AuCuSO (R3m)

This crystal was derived from LaCuO2 (R-3m) by replacing 50% of the O by S in an ordered pattern, then replacing La by Au.

VASP relaxed the cell in PBEsol, with PBE PAW potentials (O, S, Cu, Au), a 520 eV cutoff, Gaussian smearing of 0.1 eV. A copy was also relaxed with the machine-learned potential MACE-MPA-0 and r2SCAN (VASP).

Computing times, on virtual CPUs of a shared Intel Xeon server
Method | k-points | One run
PBEsol (VASP) | 11×11×11 | 87 s on 1 CPU
r2SCAN (VASP) | 11×11×11 | 2.1 min on 4 CPUs
HSE06 (VASP) | 6×6×6 | 6 min on 16 CPUs
MACE-MPA-0 | n/a | under 1 s on 1 CPU
One run is the wall time to compute the 4-atom cell from scratch, at fixed geometry with those k-points, plus any analysis of its bands, orbitals and charges, which differs between methods.

A machine-learned potential finds that this structure, once disturbed, distorts and gains at least 182 meV per atom. The formation energy's elemental references include the S8 molecule. The Fermi velocity is from interpolated bands, which at times puts it 10 to 20% too low. The density of states is a broadened average over interpolated bands, and can be 20% or more from the value at the Fermi level itself.

Property | PBEsol | MACE-MPA-0 | r2SCAN
Formation energy (eV/atom) | 0.034 | 0.032 | n/a
Volume per atom (Å³) | 17.26 | 17.92 | 17.61
Density of states at E_F (states/eV per atom) | 0.53 | n/a | 0.53
Highest phonon at Γ (cm⁻¹) | 608 | 539 | 618
Mean Fermi velocity (10⁵ m/s) | 3.1 | n/a | 3.2

It has no band gap in PBEsol, and the states at the Fermi level are mainly Au d, O p and S p.

At 0 K, PBEsol finds it unstable against strain, though PBEsol in the program Quantum ESPRESSO finds no imaginary vibration at the zone centre. In PBEsol it is unstable against its elements.

The crystal is trigonal (R3m). Its primitive cell in extended XYZ format, in Å:
4
Lattice="1.8257 3.1622 0 3.6513 0 0 1.8257 -1.0541 -5.9778" pbc="T T T"
S 5.477 1.054 -4.931
O 1.826 1.054 -1.064
Cu 1.826 1.054 -2.855
Au 3.651 0 -0.116